Relaxed structures: Cd3Zn3S4Se2

Biaxial strain was applied to Cd3Zn3S4Se2 in the (0001) plane. Positive strain is tensile. Indices refer to the conventional cell of the ordered crystal (P3m1). The atoms and the rest of the lattice relaxed, so that the only stress is the imposed one.

Cd3Zn3S4Se2 (P3m1), -1% biaxial strain in the (0001) plane, relaxed in PBE (VASP):
{"group": "P3m1", "cell": {"a": 4.033, "c": 20.346}, "sites": [["Cd", "1a", 0, 0, 0.8298], ["Cd", "1b", "1/3", "2/3", 0.0039], ["Cd", "1c", "2/3", "1/3", 0.3273], ["S", "1a", 0, 0, 0.0522], ["S", "1b", "1/3", "2/3", 0.8787], ["S", "1c", "2/3", "1/3", 0.2021], ["S", "1c", "2/3", "1/3", 0.5411], ["Se", "1a", 0, 0, 0.6989], ["Se", "1b", "1/3", "2/3", 0.3852], ["Zn", "1a", 0, 0, 0.1675], ["Zn", "1b", "1/3", "2/3", 0.5067], ["Zn", "1c", "2/3", "1/3", 0.6567]]}

Cd3Zn3S4Se2 (P3m1), -2% biaxial strain in the (0001) plane, relaxed in PBE (VASP):
{"group": "P3m1", "cell": {"a": 3.993, "c": 20.488}, "sites": [["Cd", "1a", 0, 0, 0.829], ["Cd", "1b", "1/3", "2/3", 0.0033], ["Cd", "1c", "2/3", "1/3", 0.3268], ["S", "1a", 0, 0, 0.0529], ["S", "1b", "1/3", "2/3", 0.8792], ["S", "1c", "2/3", "1/3", 0.2026], ["S", "1c", "2/3", "1/3", 0.5415], ["Se", "1a", 0, 0, 0.6992], ["Se", "1b", "1/3", "2/3", 0.3859], ["Zn", "1a", 0, 0, 0.1674], ["Zn", "1b", "1/3", "2/3", 0.5064], ["Zn", "1c", "2/3", "1/3", 0.656]]}

Cd3Zn3S4Se2 (P3m1), -3% biaxial strain in the (0001) plane, relaxed in PBE (VASP):
{"group": "P3m1", "cell": {"a": 3.952, "c": 20.632}, "sites": [["Cd", "1a", 0, 0, 0.8281], ["Cd", "1b", "1/3", "2/3", 0.0026], ["Cd", "1c", "2/3", "1/3", 0.3262], ["S", "1a", 0, 0, 0.0537], ["S", "1b", "1/3", "2/3", 0.8797], ["S", "1c", "2/3", "1/3", 0.2032], ["S", "1c", "2/3", "1/3", 0.5419], ["Se", "1a", 0, 0, 0.6995], ["Se", "1b", "1/3", "2/3", 0.3866], ["Zn", "1a", 0, 0, 0.1671], ["Zn", "1b", "1/3", "2/3", 0.506], ["Zn", "1c", "2/3", "1/3", 0.6554]]}

Cd3Zn3S4Se2 (P3m1), -3% biaxial strain in the (0001) plane, other dimensions held, relaxed in PBE (VASP):
{"group": "P3m1", "cell": {"a": 3.952, "c": 20.206}, "sites": [["Cd", "1a", 0, 0, 0.8286], ["Cd", "1b", "1/3", "2/3", 0.0032], ["Cd", "1c", "2/3", "1/3", 0.3265], ["S", "1a", 0, 0, 0.0531], ["S", "1b", "1/3", "2/3", 0.8791], ["S", "1c", "2/3", "1/3", 0.2024], ["S", "1c", "2/3", "1/3", 0.5413], ["Se", "1a", 0, 0, 0.699], ["Se", "1b", "1/3", "2/3", 0.3862], ["Zn", "1a", 0, 0, 0.1678], ["Zn", "1b", "1/3", "2/3", 0.5068], ["Zn", "1c", "2/3", "1/3", 0.656]]}
